Relaxed structures from a DFT study of Ag on W's site in WS2 (P63/mmc)

They can include metastable forms and reference structures, such as a clean host or a free molecule. Learned potentials proposed many of the starting structures, and made any amorphous part.

A periodic cell (1 Ag, 36 S and 17 W atoms, charge -3), relaxed in r2SCAN+rVV10:
54
Lattice="9.5115 0 0 4.7557 8.2372 0 0 0 12.4942" pbc="T T T"
S 1.727 0.807 1.49
S 7.792 0.828 1.502
S 9.499 3.847 1.498
S 7.956 6.425 1.525
S 11.091 6.411 1.537
S 4.749 0.922 1.561
S 3.164 3.661 1.574
S 6.364 3.658 1.577
S 4.76 6.425 1.58
W 3.184 1.814 3.114
W 6.308 1.809 3.12
Ag 9.505 1.854 3.131
W 4.761 4.576 3.119
W 11.091 4.63 3.118
W 7.937 4.665 3.118
W 6.419 7.279 3.117
W 9.509 7.311 3.117
W 12.63 7.282 3.121
S 1.723 0.806 4.736
S 7.781 0.817 4.75
S 4.747 0.919 4.675
S 3.161 3.661 4.66
S 6.364 3.657 4.66
S 9.5 3.852 4.744
S 4.763 6.424 4.659
S 7.954 6.427 4.71
S 11.088 6.405 4.699
S 3.168 1.829 7.802
S 6.343 1.825 7.802
S 9.511 1.83 7.807
S 4.756 4.577 7.807
S 7.927 4.577 7.802
S 11.094 4.574 7.799
S 6.341 7.322 7.803
S 9.511 7.323 7.806
S 12.677 7.324 7.799
W 1.594 0.916 9.369
W 4.758 0.925 9.369
W 7.927 0.916 9.368
W 3.17 3.662 9.368
W 6.348 3.66 9.368
W 9.516 3.671 9.368
W 4.759 6.415 9.369
W 7.927 6.408 9.368
W 11.106 6.404 9.368
S 3.167 1.828 10.937
S 6.342 1.824 10.938
S 9.511 1.831 10.928
S 4.757 4.575 10.929
S 7.926 4.575 10.933
S 11.095 4.574 10.935
S 6.343 7.323 10.935
S 9.513 7.32 10.932
S 12.679 7.325 10.935

A periodic cell (1 Ag, 76 S and 37 W atoms, atomic moments summing to 2.4 μB), relaxed in r2SCAN+rVV10:
114
Lattice="-11.0967 -8.2372 0 -12.6819 5.4914 0 -6.341 0 -12.4942" pbc="T T T"
S -15.704 -7.403 -10.978
S -17.435 -4.4 -10.964
S -8.084 0.82 -10.982
S -23.747 -4.583 -10.937
S -20.571 -4.591 -10.911
S -14.3 -4.593 -10.91
S -25.312 -1.856 -10.938
S -12.706 -1.851 -10.937
S -9.563 -1.871 -10.943
S -22.176 -1.836 -10.934
S -19.033 -1.766 -10.934
S -15.847 -1.769 -10.937
S -23.795 0.9 -10.933
S -20.616 0.932 -10.935
S -17.445 0.945 -10.939
S -14.266 0.922 -10.937
S -11.148 0.887 -10.939
S -15.809 3.633 -10.939
S -19.025 3.68 -10.918
Ag -17.486 -6.578 -9.382
W -14.201 -6.454 -9.37
W -25.326 -3.68 -9.37
W -22.167 -3.667 -9.37
W -12.7 -3.676 -9.37
W -18.993 -3.581 -9.369
W -15.87 -3.576 -9.368
W -8 -0.969 -9.372
W -23.757 -0.927 -9.37
W -20.615 -0.888 -9.37
W -17.44 -0.868 -9.37
W -14.263 -0.896 -9.37
W -11.131 -0.941 -9.371
W -22.215 1.815 -9.37
W -19.028 1.848 -9.371
W -15.845 1.827 -9.37
W -12.69 1.831 -9.37
W -9.576 1.78 -9.372
W -17.373 4.54 -9.371
S -15.705 -7.402 -7.765
S -20.571 -4.592 -7.83
S -14.299 -4.593 -7.828
S -11.112 -4.592 -7.807
S -17.434 -4.398 -7.773
S -25.311 -1.856 -7.802
S -12.705 -1.85 -7.803
S -9.561 -1.869 -7.799
S -22.175 -1.836 -7.806
S -19.033 -1.765 -7.806
S -15.846 -1.767 -7.802
S -8.076 0.825 -7.769
S -20.615 0.932 -7.806
S -17.444 0.946 -7.801
S -14.266 0.922 -7.804
S -11.146 0.888 -7.803
S -15.809 3.634 -7.802
S -19.025 3.681 -7.825
S -12.65 3.654 -7.803
S -17.437 -6.405 -4.69
S -14.264 -6.406 -4.684
S -11.096 -6.405 -4.68
S -22.192 -3.659 -4.684
S -19.023 -3.659 -4.686
S -15.85 -3.659 -4.686
S -12.681 -3.661 -4.683
S -9.513 -3.661 -4.683
S -20.609 -0.915 -4.684
S -17.437 -0.915 -4.685
S -14.266 -0.914 -4.684
S -11.097 -0.914 -4.683
S -7.927 -0.916 -4.685
S -4.755 -0.916 -4.685
S -19.023 1.832 -4.685
S -15.852 1.831 -4.684
S -12.682 1.831 -4.684
S -9.512 1.832 -4.685
S -14.267 4.578 -4.684
W -12.681 -7.321 -3.121
W -20.607 -4.574 -3.124
W -17.437 -4.574 -3.127
W -14.267 -4.575 -3.123
W -11.097 -4.575 -3.119
W -7.926 -4.575 -3.124
W -22.193 -1.829 -3.12
W -19.023 -1.829 -3.124
W -15.852 -1.83 -3.124
W -12.682 -1.83 -3.123
W -9.511 -1.83 -3.123
W -6.341 -1.83 -3.123
W -17.438 0.916 -3.124
W -14.267 0.916 -3.123
W -11.097 0.916 -3.123
W -7.925 0.916 -3.127
W -4.755 0.916 -3.127
W -15.853 3.662 -3.124
W -12.681 3.662 -3.124
S -14.269 -6.406 -1.563
S -11.096 -6.405 -1.557
S -22.192 -3.662 -1.562
S -19.021 -3.66 -1.564
S -15.852 -3.66 -1.563
S -12.683 -3.659 -1.56
S -9.51 -3.659 -1.561
S -6.341 -3.661 -1.563
S -20.606 -0.914 -1.562
S -17.437 -0.914 -1.563
S -14.267 -0.914 -1.562
S -11.096 -0.914 -1.562
S -7.925 -0.913 -1.564
S -4.755 -0.913 -1.564
S -15.853 1.831 -1.563
S -12.682 1.832 -1.562
S -9.509 1.831 -1.564
S -6.34 1.832 -1.567
S -14.267 4.575 -1.562

A periodic cell (1 Ag, 76 S and 37 W atoms, charge -3), relaxed in r2SCAN+rVV10:
114
Lattice="-11.0967 -8.2372 0 -12.6819 5.4914 0 -6.341 0 -12.4942" pbc="T T T"
S -15.671 -7.48 -10.993
S -17.482 -4.313 -11.01
S -8.039 0.843 -10.952
S -23.736 -4.593 -10.939
S -20.572 -4.591 -10.908
S -14.325 -4.611 -10.903
S -25.307 -1.861 -10.932
S -12.71 -1.863 -10.937
S -9.561 -1.858 -10.937
S -22.174 -1.833 -10.935
S -15.854 -1.762 -10.935
S -19.045 -1.727 -10.948
S -23.807 0.9 -10.933
S -14.253 0.908 -10.938
S -11.13 0.886 -10.936
S -20.626 0.953 -10.935
S -17.443 0.959 -10.939
S -15.779 3.608 -10.947
S -19.024 3.697 -10.906
W -14.221 -6.487 -9.368
Ag -17.183 -6.238 -9.373
W -25.311 -3.697 -9.37
W -22.167 -3.669 -9.371
W -12.719 -3.688 -9.37
W -15.898 -3.572 -9.372
W -19.038 -3.525 -9.373
W -23.755 -0.931 -9.371
W -20.615 -0.864 -9.371
W -14.265 -0.904 -9.37
W -11.137 -0.944 -9.37
W -7.994 -0.941 -9.37
W -17.449 -0.849 -9.371
W -22.232 1.826 -9.37
W -15.824 1.819 -9.37
W -12.68 1.816 -9.37
W -9.553 1.785 -9.371
W -19.033 1.86 -9.37
W -17.337 4.499 -9.368
S -20.571 -4.59 -7.836
S -14.326 -4.609 -7.837
S -11.125 -4.592 -7.808
S -25.305 -1.862 -7.808
S -12.71 -1.863 -7.803
S -9.561 -1.858 -7.803
S -22.174 -1.833 -7.807
S -15.855 -1.763 -7.807
S -19.045 -1.729 -7.796
S -8.038 0.845 -7.79
S -14.253 0.908 -7.802
S -11.129 0.886 -7.805
S -20.626 0.953 -7.806
S -17.443 0.958 -7.801
S -15.778 3.607 -7.792
S -12.638 3.645 -7.802
S -19.025 3.697 -7.833
S -15.663 -7.483 -7.735
S -17.483 -4.322 -7.744
S -17.435 -6.406 -4.697
S -14.262 -6.407 -4.689
S -11.095 -6.406 -4.677
S -22.192 -3.657 -4.684
S -19.025 -3.658 -4.69
S -15.85 -3.66 -4.691
S -12.68 -3.663 -4.684
S -9.513 -3.663 -4.683
S -20.611 -0.915 -4.682
S -17.438 -0.915 -4.688
S -14.265 -0.915 -4.686
S -11.095 -0.916 -4.688
S -7.925 -0.916 -4.692
S -4.753 -0.917 -4.689
S -19.024 1.831 -4.686
S -15.852 1.831 -4.685
S -12.681 1.833 -4.686
S -9.511 1.832 -4.693
S -14.266 4.58 -4.684
W -12.683 -7.321 -3.116
W -20.607 -4.576 -3.123
W -17.437 -4.574 -3.131
W -14.267 -4.577 -3.124
W -11.096 -4.574 -3.115
W -7.927 -4.576 -3.122
W -22.192 -1.831 -3.114
W -19.024 -1.83 -3.123
W -15.852 -1.831 -3.125
W -12.681 -1.831 -3.123
W -9.509 -1.83 -3.124
W -6.34 -1.829 -3.124
W -17.437 0.915 -3.124
W -14.266 0.916 -3.124
W -11.094 0.916 -3.126
W -7.925 0.916 -3.133
W -4.752 0.916 -3.13
W -15.851 3.663 -3.123
W -12.681 3.663 -3.123
S -14.269 -6.407 -1.557
S -22.19 -3.664 -1.556
S -19.021 -3.662 -1.562
S -15.853 -3.662 -1.563
S -12.685 -3.658 -1.557
S -9.51 -3.657 -1.555
S -6.341 -3.66 -1.56
S -20.605 -0.915 -1.555
S -17.437 -0.916 -1.562
S -14.268 -0.915 -1.563
S -11.095 -0.914 -1.561
S -7.924 -0.912 -1.565
S -4.754 -0.912 -1.561
S -15.852 1.831 -1.561
S -12.68 1.831 -1.561
S -9.508 1.829 -1.565
S -6.34 1.831 -1.57
S -14.267 4.576 -1.555
S -11.097 -6.406 -1.549

A periodic cell (76 S and 38 W atoms), relaxed in r2SCAN+rVV10:
114
Lattice="-11.0967 -8.2372 0 -12.6819 5.4914 0 -6.341 0 -12.4942" pbc="T T T"
S -15.853 -7.323 -10.932
S -23.779 -4.577 -10.932
S -20.608 -4.577 -10.932
S -17.438 -4.577 -10.932
S -14.268 -4.577 -10.932
S -25.364 -1.832 -10.932
S -22.194 -1.832 -10.932
S -19.023 -1.832 -10.932
S -15.852 -1.831 -10.932
S -12.682 -1.831 -10.932
S -9.512 -1.831 -10.932
S -23.779 0.914 -10.933
S -20.608 0.914 -10.932
S -17.438 0.914 -10.932
S -14.267 0.914 -10.932
S -11.097 0.914 -10.932
S -7.927 0.914 -10.932
S -19.023 3.66 -10.932
S -15.853 3.66 -10.933
W -17.437 -6.407 -9.371
W -14.267 -6.407 -9.371
W -25.364 -3.661 -9.371
W -22.193 -3.661 -9.371
W -19.022 -3.661 -9.371
W -15.852 -3.661 -9.371
W -12.681 -3.661 -9.371
W -23.778 -0.916 -9.371
W -20.607 -0.915 -9.371
W -17.437 -0.916 -9.371
W -14.266 -0.915 -9.371
W -11.096 -0.915 -9.37
W -7.926 -0.916 -9.371
W -22.193 1.83 -9.371
W -19.022 1.83 -9.371
W -15.852 1.83 -9.371
W -12.681 1.83 -9.371
W -9.511 1.83 -9.37
W -17.437 4.576 -9.371
S -15.853 -7.323 -7.809
S -20.608 -4.577 -7.809
S -17.438 -4.577 -7.809
S -14.267 -4.577 -7.809
S -11.097 -4.577 -7.809
S -25.364 -1.831 -7.809
S -22.193 -1.831 -7.809
S -19.023 -1.831 -7.809
S -15.852 -1.831 -7.809
S -12.682 -1.831 -7.809
S -9.512 -1.831 -7.809
S -20.608 0.914 -7.809
S -17.438 0.914 -7.809
S -14.267 0.915 -7.809
S -11.097 0.914 -7.809
S -7.926 0.914 -7.809
S -19.023 3.66 -7.809
S -15.853 3.66 -7.809
S -12.682 3.66 -7.809
S -17.438 -6.406 -4.685
S -14.267 -6.406 -4.685
S -11.097 -6.406 -4.685
S -22.193 -3.66 -4.685
S -19.023 -3.66 -4.685
S -15.852 -3.66 -4.685
S -12.682 -3.66 -4.685
S -9.512 -3.66 -4.685
S -20.608 -0.914 -4.685
S -17.438 -0.914 -4.685
S -14.267 -0.914 -4.685
S -11.097 -0.914 -4.685
S -7.926 -0.915 -4.685
S -4.756 -0.914 -4.685
S -19.023 1.831 -4.685
S -15.852 1.832 -4.685
S -12.682 1.832 -4.685
S -9.511 1.831 -4.685
S -14.267 4.577 -4.685
W -12.682 -7.322 -3.123
W -20.609 -4.576 -3.124
W -17.438 -4.576 -3.124
W -14.268 -4.576 -3.124
W -11.097 -4.576 -3.124
W -7.927 -4.576 -3.124
W -22.194 -1.83 -3.124
W -19.023 -1.83 -3.124
W -15.853 -1.83 -3.124
W -12.683 -1.83 -3.124
W -9.512 -1.83 -3.123
W -6.342 -1.83 -3.123
W -17.438 0.916 -3.124
W -14.268 0.916 -3.124
W -11.097 0.916 -3.124
W -7.927 0.915 -3.124
W -4.756 0.916 -3.123
W -15.853 3.661 -3.123
W -12.682 3.661 -3.124
S -14.267 -6.405 -1.562
S -11.096 -6.406 -1.562
S -22.193 -3.66 -1.562
S -19.022 -3.66 -1.562
S -15.852 -3.66 -1.562
S -12.682 -3.66 -1.562
S -9.511 -3.66 -1.562
S -6.341 -3.66 -1.562
S -20.608 -0.914 -1.562
S -17.437 -0.914 -1.562
S -14.267 -0.914 -1.562
S -11.097 -0.914 -1.562
S -7.926 -0.914 -1.562
S -4.755 -0.914 -1.562
S -15.852 1.831 -1.562
S -12.682 1.832 -1.562
S -9.511 1.832 -1.562
S -6.341 1.831 -1.562
S -14.267 4.577 -1.562

A periodic cell (1 Ag, 76 S and 37 W atoms, charge -1), relaxed in r2SCAN+rVV10:
114
Lattice="-11.0967 -8.2372 0 -12.6819 5.4914 0 -6.341 0 -12.4942" pbc="T T T"
S -28.275 -1.98 -11.052
S -17.44 -4.271 -11.048
S -23.742 -4.594 -10.915
S -20.58 -4.597 -10.881
S -14.316 -4.604 -10.907
S -25.274 -1.866 -10.924
S -12.701 -1.851 -10.917
S -9.55 -1.857 -10.901
S -22.167 -1.843 -10.91
S -19.04 -1.762 -10.911
S -15.842 -1.735 -10.926
S -23.799 0.901 -10.917
S -20.624 0.939 -10.909
S -14.26 0.922 -10.916
S -11.126 0.892 -10.901
S -7.998 0.868 -10.871
S -17.455 0.955 -10.916
S -15.806 3.623 -10.912
S -19.034 3.69 -10.883
Ag -17.249 -6.293 -9.612
W -14.216 -6.507 -9.384
W -25.315 -3.686 -9.352
W -12.715 -3.684 -9.362
W -15.913 -3.562 -9.383
W -23.747 -0.926 -9.351
W -17.44 -0.859 -9.352
W -14.26 -0.896 -9.351
W -17.385 4.53 -9.351
W -22.172 -3.675 -9.341
W -19.034 -3.583 -9.349
W -20.614 -0.882 -9.345
W -11.134 -0.942 -9.339
W -7.991 -0.938 -9.314
W -22.228 1.815 -9.345
W -15.844 1.821 -9.348
W -12.689 1.822 -9.343
W -9.554 1.783 -9.312
W -19.039 1.854 -9.341
S -14.34 -4.618 -7.851
S -15.689 -7.415 -7.765
S -20.576 -4.58 -7.789
S -11.133 -4.591 -7.788
S -17.437 -4.381 -7.764
S -25.31 -1.853 -7.796
S -12.713 -1.867 -7.785
S -9.566 -1.874 -7.769
S -22.175 -1.836 -7.781
S -19.032 -1.768 -7.788
S -15.849 -1.771 -7.793
S -20.626 0.936 -7.778
S -17.45 0.947 -7.778
S -14.267 0.916 -7.779
S -11.149 0.885 -7.767
S -15.81 3.631 -7.79
S -12.654 3.648 -7.775
S -19.016 3.687 -7.791
S -8.043 0.842 -7.745
S -17.435 -6.405 -4.682
S -14.263 -6.406 -4.675
S -11.095 -6.405 -4.667
S -22.193 -3.658 -4.672
S -19.023 -3.659 -4.677
S -15.85 -3.659 -4.678
S -12.681 -3.662 -4.673
S -9.513 -3.66 -4.672
S -20.609 -0.915 -4.673
S -17.436 -0.914 -4.675
S -14.266 -0.913 -4.674
S -11.095 -0.914 -4.675
S -7.925 -0.915 -4.678
S -4.754 -0.914 -4.675
S -19.022 1.833 -4.674
S -15.852 1.833 -4.673
S -12.682 1.833 -4.673
S -9.512 1.832 -4.678
S -14.267 4.58 -4.672
W -12.681 -7.32 -3.108
W -20.607 -4.576 -3.114
W -17.436 -4.574 -3.118
W -14.268 -4.576 -3.113
W -11.096 -4.574 -3.107
W -7.925 -4.574 -3.114
W -22.191 -1.83 -3.107
W -19.021 -1.83 -3.114
W -15.851 -1.83 -3.114
W -12.681 -1.829 -3.114
W -9.509 -1.828 -3.114
W -6.34 -1.828 -3.112
W -17.437 0.917 -3.113
W -14.267 0.917 -3.112
W -11.095 0.917 -3.114
W -7.925 0.917 -3.119
W -4.754 0.917 -3.116
W -15.852 3.664 -3.111
W -12.682 3.663 -3.112
S -22.192 -3.665 -1.551
S -19.021 -3.661 -1.553
S -15.853 -3.661 -1.553
S -12.686 -3.658 -1.551
S -9.507 -3.656 -1.551
S -6.341 -3.659 -1.551
S -20.603 -0.912 -1.551
S -17.436 -0.914 -1.553
S -14.267 -0.914 -1.552
S -11.096 -0.914 -1.552
S -7.925 -0.911 -1.554
S -4.755 -0.911 -1.551
S -15.852 1.832 -1.551
S -12.681 1.832 -1.551
S -9.509 1.831 -1.554
S -6.34 1.832 -1.556
S -14.268 -6.405 -1.549
S -11.095 -6.405 -1.542
S -14.266 4.577 -1.548

A periodic cell (1 Ag, 76 S and 37 W atoms, charge +1), relaxed in r2SCAN+rVV10:
114
Lattice="-11.0967 -8.2372 0 -12.6819 5.4914 0 -6.341 0 -12.4942" pbc="T T T"
S -17.445 -4.317 -10.996
S -28.307 -1.964 -11.004
S -8.132 0.798 -10.979
S -23.741 -4.585 -10.898
S -20.571 -4.596 -10.868
S -14.299 -4.598 -10.885
S -25.287 -1.861 -10.899
S -12.703 -1.855 -10.902
S -9.564 -1.879 -10.894
S -22.168 -1.839 -10.895
S -19.038 -1.753 -10.895
S -15.844 -1.758 -10.899
S -23.795 0.895 -10.897
S -20.615 0.941 -10.896
S -14.264 0.915 -10.899
S -11.157 0.889 -10.894
S -17.449 0.951 -10.901
S -15.797 3.617 -10.897
S -19.026 3.702 -10.872
Ag -17.42 -6.402 -9.734
W -14.216 -6.476 -9.348
W -25.319 -3.684 -9.331
W -22.163 -3.67 -9.327
W -12.705 -3.683 -9.336
W -18.991 -3.576 -9.327
W -15.886 -3.586 -9.344
W -23.749 -0.926 -9.33
W -20.616 -0.883 -9.329
W -17.442 -0.864 -9.331
W -14.258 -0.903 -9.332
W -11.135 -0.943 -9.33
W -8.009 -0.927 -9.328
W -22.217 1.809 -9.33
W -15.843 1.816 -9.331
W -12.694 1.83 -9.329
W -9.563 1.765 -9.323
W -19.029 1.861 -9.329
W -17.356 4.567 -9.329
S -15.718 -7.404 -7.75
S -20.56 -4.598 -7.786
S -14.316 -4.608 -7.806
S -11.12 -4.594 -7.765
S -17.442 -4.415 -7.751
S -25.314 -1.852 -7.771
S -12.706 -1.861 -7.763
S -9.558 -1.87 -7.768
S -22.171 -1.838 -7.761
S -19.031 -1.764 -7.766
S -15.848 -1.782 -7.774
S -20.613 0.941 -7.761
S -17.449 0.949 -7.759
S -14.266 0.913 -7.76
S -11.149 0.888 -7.765
S -15.806 3.627 -7.769
S -19.026 3.714 -7.79
S -12.647 3.654 -7.758
S -8.067 0.834 -7.74
S -17.437 -6.406 -4.673
S -14.265 -6.407 -4.67
S -11.096 -6.406 -4.665
S -22.191 -3.66 -4.67
S -19.022 -3.66 -4.672
S -15.851 -3.66 -4.671
S -12.681 -3.661 -4.668
S -9.513 -3.661 -4.668
S -20.608 -0.915 -4.669
S -17.436 -0.915 -4.669
S -14.267 -0.915 -4.668
S -11.096 -0.914 -4.669
S -7.926 -0.916 -4.671
S -4.755 -0.916 -4.671
S -19.022 1.833 -4.669
S -15.852 1.831 -4.669
S -12.681 1.831 -4.669
S -9.512 1.83 -4.671
S -14.268 4.578 -4.669
W -12.682 -7.321 -3.105
W -20.607 -4.576 -3.11
W -17.436 -4.576 -3.111
W -14.268 -4.576 -3.11
W -11.097 -4.575 -3.105
W -7.925 -4.575 -3.11
W -22.192 -1.83 -3.106
W -19.021 -1.83 -3.11
W -15.851 -1.831 -3.108
W -12.682 -1.829 -3.109
W -9.511 -1.829 -3.109
W -6.341 -1.83 -3.108
W -17.437 0.916 -3.108
W -14.267 0.916 -3.108
W -11.096 0.917 -3.108
W -7.926 0.915 -3.111
W -4.756 0.915 -3.111
W -15.853 3.661 -3.108
W -12.681 3.661 -3.111
S -6.341 1.831 -1.55
S -14.271 -6.405 -1.549
S -11.096 -6.406 -1.541
S -22.192 -3.664 -1.55
S -19.021 -3.661 -1.549
S -15.851 -3.662 -1.547
S -12.685 -3.658 -1.549
S -9.508 -3.658 -1.549
S -6.341 -3.661 -1.548
S -20.604 -0.913 -1.549
S -17.437 -0.915 -1.548
S -14.267 -0.914 -1.547
S -11.096 -0.914 -1.548
S -7.926 -0.913 -1.548
S -4.755 -0.914 -1.548
S -15.852 1.831 -1.547
S -12.681 1.833 -1.547
S -9.509 1.831 -1.549
S -14.267 4.573 -1.549

A periodic cell (1 Ag, 76 S and 37 W atoms, charge -2, atomic moments summing to 0.8 μB), relaxed in r2SCAN+rVV10:
114
Lattice="-11.0967 -8.2372 0 -12.6819 5.4914 0 -6.341 0 -12.4942" pbc="T T T"
S -15.676 -7.469 -10.99
S -17.454 -4.323 -11.02
S -8.025 0.83 -10.951
S -23.737 -4.609 -10.94
S -20.565 -4.611 -10.91
S -14.325 -4.629 -10.9
S -25.301 -1.877 -10.935
S -22.171 -1.855 -10.937
S -12.702 -1.879 -10.938
S -9.551 -1.877 -10.938
S -19.038 -1.759 -10.941
S -15.844 -1.775 -10.934
S -23.804 0.882 -10.935
S -20.624 0.927 -10.937
S -17.44 0.935 -10.942
S -14.253 0.897 -10.94
S -11.129 0.87 -10.939
S -15.792 3.602 -10.943
S -19.02 3.663 -10.919
W -14.221 -6.517 -9.37
Ag -17.253 -6.245 -9.355
W -25.312 -3.707 -9.372
W -22.163 -3.689 -9.373
W -12.713 -3.704 -9.371
W -19.022 -3.565 -9.372
W -15.902 -3.586 -9.369
W -11.128 -0.959 -9.373
W -7.971 -0.965 -9.375
W -23.749 -0.947 -9.372
W -20.615 -0.89 -9.373
W -17.44 -0.87 -9.372
W -14.255 -0.916 -9.372
W -22.227 1.805 -9.373
W -19.03 1.834 -9.373
W -15.828 1.804 -9.373
W -12.68 1.803 -9.372
W -9.544 1.756 -9.375
W -17.366 4.49 -9.372
S -20.565 -4.612 -7.836
S -14.323 -4.629 -7.84
S -11.121 -4.609 -7.809
S -25.298 -1.878 -7.809
S -22.17 -1.855 -7.809
S -12.701 -1.878 -7.806
S -9.549 -1.876 -7.808
S -19.039 -1.758 -7.804
S -15.843 -1.772 -7.808
S -8.021 0.833 -7.799
S -20.623 0.927 -7.808
S -17.441 0.936 -7.803
S -14.253 0.898 -7.804
S -11.128 0.87 -7.807
S -15.792 3.602 -7.802
S -12.639 3.629 -7.805
S -19.021 3.663 -7.827
S -15.669 -7.473 -7.746
S -17.455 -4.315 -7.715
S -17.435 -6.405 -4.696
S -14.262 -6.407 -4.688
S -11.095 -6.406 -4.678
S -22.192 -3.658 -4.684
S -19.026 -3.658 -4.688
S -15.849 -3.659 -4.689
S -12.681 -3.663 -4.685
S -9.513 -3.662 -4.684
S -20.61 -0.915 -4.683
S -17.438 -0.915 -4.687
S -14.266 -0.914 -4.686
S -11.095 -0.915 -4.688
S -7.925 -0.916 -4.691
S -4.754 -0.917 -4.688
S -19.023 1.831 -4.686
S -15.852 1.831 -4.685
S -12.681 1.833 -4.686
S -9.512 1.832 -4.691
S -14.267 4.58 -4.685
W -12.682 -7.321 -3.118
W -20.608 -4.576 -3.124
W -17.437 -4.574 -3.131
W -14.267 -4.576 -3.124
W -11.096 -4.574 -3.117
W -7.926 -4.576 -3.123
W -22.192 -1.83 -3.117
W -19.023 -1.83 -3.123
W -15.852 -1.831 -3.125
W -12.681 -1.83 -3.124
W -9.509 -1.83 -3.125
W -6.34 -1.83 -3.124
W -17.438 0.916 -3.124
W -14.266 0.916 -3.124
W -11.095 0.916 -3.126
W -7.925 0.916 -3.132
W -4.753 0.916 -3.13
W -15.851 3.662 -3.123
W -12.681 3.662 -3.124
S -14.269 -6.406 -1.56
S -11.096 -6.405 -1.552
S -22.192 -3.663 -1.558
S -19.021 -3.662 -1.563
S -15.853 -3.662 -1.564
S -12.684 -3.658 -1.56
S -9.509 -3.657 -1.559
S -6.341 -3.66 -1.562
S -20.606 -0.914 -1.557
S -17.437 -0.915 -1.563
S -14.267 -0.915 -1.563
S -11.095 -0.914 -1.563
S -7.925 -0.912 -1.565
S -4.755 -0.912 -1.563
S -15.852 1.831 -1.562
S -12.68 1.831 -1.562
S -9.509 1.829 -1.566
S -6.34 1.832 -1.57
S -14.267 4.576 -1.558

A periodic cell (1 Ag, 76 S and 37 W atoms, atomic moments summing to 2.4 μB), relaxed in r2SCAN+rVV10:
114
Lattice="-11.0967 -8.2372 0 -12.6819 5.4914 0 -6.341 0 -12.4942" pbc="T T T"
S -15.689 -7.402 -10.975
S -17.437 -4.413 -10.962
S -8.092 0.831 -10.982
S -23.746 -4.582 -10.939
S -20.571 -4.591 -10.911
S -14.303 -4.595 -10.911
S -25.299 -1.856 -10.943
S -12.706 -1.854 -10.939
S -9.564 -1.867 -10.941
S -22.17 -1.835 -10.937
S -19.031 -1.769 -10.937
S -15.848 -1.77 -10.936
S -23.795 0.902 -10.937
S -20.615 0.938 -10.937
S -17.446 0.946 -10.938
S -14.269 0.919 -10.938
S -11.151 0.887 -10.944
S -15.804 3.634 -10.945
S -19.025 3.69 -10.916
Ag -17.448 -6.652 -9.375
W -14.186 -6.455 -9.371
W -25.324 -3.68 -9.371
W -22.17 -3.665 -9.371
W -12.703 -3.677 -9.37
W -19.002 -3.582 -9.37
W -15.882 -3.585 -9.369
W -8.005 -0.952 -9.371
W -23.751 -0.925 -9.371
W -20.612 -0.884 -9.37
W -17.44 -0.868 -9.37
W -14.264 -0.9 -9.37
W -11.138 -0.94 -9.37
W -22.216 1.815 -9.371
W -15.848 1.828 -9.371
W -12.693 1.829 -9.37
W -9.589 1.784 -9.37
W -19.03 1.851 -9.371
W -17.362 4.539 -9.372
S -15.693 -7.399 -7.772
S -20.572 -4.592 -7.829
S -14.303 -4.596 -7.829
S -11.113 -4.59 -7.804
S -17.438 -4.41 -7.776
S -25.3 -1.856 -7.798
S -12.706 -1.854 -7.801
S -9.564 -1.867 -7.8
S -22.171 -1.835 -7.805
S -19.032 -1.768 -7.803
S -15.848 -1.769 -7.803
S -8.091 0.832 -7.761
S -20.615 0.938 -7.804
S -17.446 0.946 -7.803
S -14.27 0.92 -7.803
S -11.151 0.887 -7.797
S -15.805 3.635 -7.797
S -19.025 3.691 -7.827
S -12.65 3.655 -7.802
S -17.437 -6.405 -4.692
S -14.263 -6.405 -4.684
S -11.096 -6.404 -4.678
S -22.193 -3.657 -4.683
S -19.024 -3.657 -4.688
S -15.85 -3.658 -4.688
S -12.681 -3.661 -4.683
S -9.514 -3.661 -4.682
S -20.61 -0.913 -4.683
S -17.438 -0.914 -4.686
S -14.266 -0.913 -4.685
S -11.097 -0.914 -4.684
S -7.928 -0.916 -4.687
S -4.754 -0.916 -4.686
S -19.025 1.832 -4.685
S -15.853 1.832 -4.684
S -12.682 1.833 -4.684
S -9.514 1.833 -4.687
S -14.266 4.58 -4.682
W -12.682 -7.32 -3.118
W -20.607 -4.574 -3.124
W -17.437 -4.574 -3.129
W -14.267 -4.574 -3.123
W -11.097 -4.574 -3.117
W -7.927 -4.574 -3.122
W -22.193 -1.829 -3.119
W -19.022 -1.829 -3.125
W -15.852 -1.829 -3.125
W -12.682 -1.829 -3.123
W -9.512 -1.83 -3.122
W -6.341 -1.829 -3.124
W -17.439 0.917 -3.124
W -14.267 0.917 -3.123
W -11.097 0.917 -3.123
W -7.926 0.917 -3.129
W -4.755 0.917 -3.128
W -15.852 3.662 -3.123
W -12.681 3.663 -3.123
S -14.271 -6.405 -1.562
S -11.097 -6.405 -1.554
S -22.191 -3.662 -1.561
S -19.02 -3.66 -1.565
S -15.853 -3.66 -1.564
S -12.685 -3.658 -1.559
S -9.511 -3.657 -1.558
S -6.342 -3.659 -1.562
S -20.606 -0.914 -1.561
S -17.438 -0.914 -1.564
S -14.268 -0.914 -1.563
S -11.097 -0.914 -1.562
S -7.925 -0.911 -1.564
S -4.756 -0.912 -1.564
S -15.854 1.831 -1.563
S -12.682 1.832 -1.562
S -9.509 1.831 -1.565
S -6.341 1.833 -1.569
S -14.268 4.576 -1.56
